Relaxed structures: BaSbAsO6

In BaSbAsO6, every Ba atom was replaced by Ca or Sr. Each began in the structure of BaSbAsO6, and the atoms and the lattice relaxed within its symmetry.

BaSbAsO6 (P312), relaxed in OFR2 (VASP):
{"group": "P312", "cell": {"a": 5.138, "c": 5.768}, "sites": [["As", "1b", 0, 0, 0.5], ["Ba", "1c", "1/3", "2/3", 0], ["O", "6l", 0.3135, 0.0416, 0.3106], ["Sb", "1f", "2/3", "1/3", 0.5]]}

CaSbAsO6 (P312), relaxed in OFR2 (VASP):
{"group": "P312", "cell": {"a": 5.075, "c": 5.034}, "sites": [["As", "1b", 0, 0, 0.5], ["Ca", "1c", "1/3", "2/3", 0], ["O", "6l", 0.3131, 0.028, 0.2871], ["Sb", "1f", "2/3", "1/3", 0.5]]}

SrSbAsO6 (P312), relaxed in OFR2 (VASP):
{"group": "P312", "cell": {"a": 5.109, "c": 5.392}, "sites": [["As", "1b", 0, 0, 0.5], ["O", "6l", 0.3133, 0.0358, 0.299], ["Sb", "1f", "2/3", "1/3", 0.5], ["Sr", "1c", "1/3", "2/3", 0]]}

SrSbAsO6 (P312), held on the lattice of BaSbAsO6, relaxed in r2SCAN (our DFT code):
{"group": "P312", "cell": {"a": 5.119, "c": 5.828}, "sites": [["As", "1b", 0, 0, 0.5], ["O", "6l", 0.3132, 0.0355, 0.3148], ["Sb", "1f", "2/3", "1/3", 0.5], ["Sr", "1c", "1/3", "2/3", 0]]}

SrSbAsO6 (P312), held on the lattice of BaSbAsO6, relaxed in PBEsol (our DFT code):
{"group": "P312", "cell": {"a": 5.131, "c": 5.772}, "sites": [["As", "1b", 0, 0, 0.5], ["O", "6l", 0.313, 0.0348, 0.3114], ["Sb", "1f", "2/3", "1/3", 0.5], ["Sr", "1c", "1/3", "2/3", 0]]}

SrSbAsO6 (P312), held on the lattice of BaSbAsO6, relaxed in OFR2 (VASP):
{"group": "P312", "cell": {"a": 5.137, "c": 5.768}, "sites": [["As", "1b", 0, 0, 0.5], ["O", "6l", 0.3136, 0.0349, 0.3104], ["Sb", "1f", "2/3", "1/3", 0.5], ["Sr", "1c", "1/3", "2/3", 0]]}
